Relaxed structures: Ge3N4

Biaxial strain was applied to Ge3N4 in the (0001) plane. Positive strain is tensile. The atoms and the rest of the lattice relaxed, so that the only stress is the imposed one.

Ge3N4 (P63/m), +1% biaxial strain in the (0001) plane, relaxed in PBE:
{"group": "P6_3/m", "cell": {"a": 8.211, "c": 3.101}, "sites": [["Ge", "6h", 0.1727, 0.4067, 0.75], ["N", "2d", "1/3", "2/3", 0.75], ["N", "6h", 0.0281, 0.3309, 0.25]]}

Ge3N4 (P63/m), +2% biaxial strain in the (0001) plane, relaxed in PBE:
{"group": "P6_3/m", "cell": {"a": 8.292, "c": 3.09}, "sites": [["Ge", "6h", 0.1742, 0.4072, 0.75], ["N", "2d", "1/3", "2/3", 0.75], ["N", "6h", 0.0287, 0.3313, 0.25]]}

Ge3N4 (P63/m), +3% biaxial strain in the (0001) plane, relaxed in PBE:
{"group": "P6_3/m", "cell": {"a": 8.373, "c": 3.08}, "sites": [["Ge", "6h", 0.1756, 0.4075, 0.75], ["N", "2d", "1/3", "2/3", 0.75], ["N", "6h", 0.0293, 0.3317, 0.25]]}

Ge3N4 (P63/m), +3% biaxial strain in the (0001) plane, relaxed in r2SCAN+D3(BJ):
{"group": "P6_3/m", "cell": {"a": 8.264, "c": 3.039}, "sites": [["Ge", "6h", 0.1756, 0.4076, 0.75], ["N", "2d", "1/3", "2/3", 0.75], ["N", "6h", 0.029, 0.3316, 0.25]]}

Ge3N4 (P63/m), +3% biaxial strain in the (0001) plane, other dimensions held, relaxed in PBE:
{"group": "P6_3/m", "cell": {"a": 8.373, "c": 3.114}, "sites": [["Ge", "6h", 0.1758, 0.407, 0.75], ["N", "2d", "1/3", "2/3", 0.75], ["N", "6h", 0.0305, 0.3317, 0.25]]}
